TaNbSeSTe2 (P3m1)

TaNbSeSTe2 was modelled from TaMoS2Te2 (P3m1; itself made from MoS2 by substitution) by replacing Mo by Nb, then making a 1 + 1 superlattice of S and Se (0001) planes.

How was it computed?
r2SCAN+D3(BJ): meta-GGA DFT (VASP), gave the structure
rev-vdW-DF2: plane-wave DFT (VASP), relaxed for itself

Computing times, on virtual CPUs of a shared Intel Xeon server
Method | k-points | One run
r2SCAN+D3(BJ) (VASP) | 13×13×3 | not given
r2SCAN+D3(BJ) (GPAW) | 13×13×3 | 1.9 min on 6 CPUs
rev-vdW-DF2 (VASP) | 13×13×3 | not given
rSCAN (GPAW) | 13×13×3 | 1.8 min on 6 CPUs
One run is the wall time to compute the 6-atom cell from scratch, at fixed geometry with those k-points, plus any analysis of its bands, orbitals and charges, which differs between methods.

The formation energy's elemental references include the S8 molecule. The density of states is a broadened average over interpolated bands, and can be 20% or more from the value at the Fermi level itself. The k-mesh alone can make changes of about 3% in the density of states, so its trend here is hardly resolved. A review of the runs doubts the density of states, as the average over energy may be far from the value at the Fermi level itself, and can even change the other way.

What does the calculation predict?
Formation energy (eV/atom): r2SCAN+D3(BJ) gives −0.760, rev-vdW-DF2 gives −0.676
Volume per atom (Å³): r2SCAN+D3(BJ) gives 24.01, rev-vdW-DF2 gives 23.87
Density of states within 0.4 eV of E_F (states/eV per atom): r2SCAN+D3(BJ) gives 0.69, rev-vdW-DF2 gives 0.75

It has no band gap in r2SCAN+D3(BJ), and the states at the Fermi level are mainly Nb d and Ta d.

Where are the atoms?
data_TaNbSeSTe2
_symmetry_space_group_name_H-M 'P3m1'
_symmetry_Int_Tables_number 156
_cell_length_a 3.536
_cell_length_b 3.536
_cell_length_c 13.306
_cell_angle_alpha 90
_cell_angle_beta 90
_cell_angle_gamma 120
loop_
_atom_site_label
_atom_site_fract_x
_atom_site_fract_y
_atom_site_fract_z
Se1 0.6667 0.3333 0.6254
S1 0 0 0.129
Nb1 0.6667 0.3333 0.234
Te1 0 0 0.379
Te2 0.6667 0.3333 0.8878
Ta1 0 0 0.7449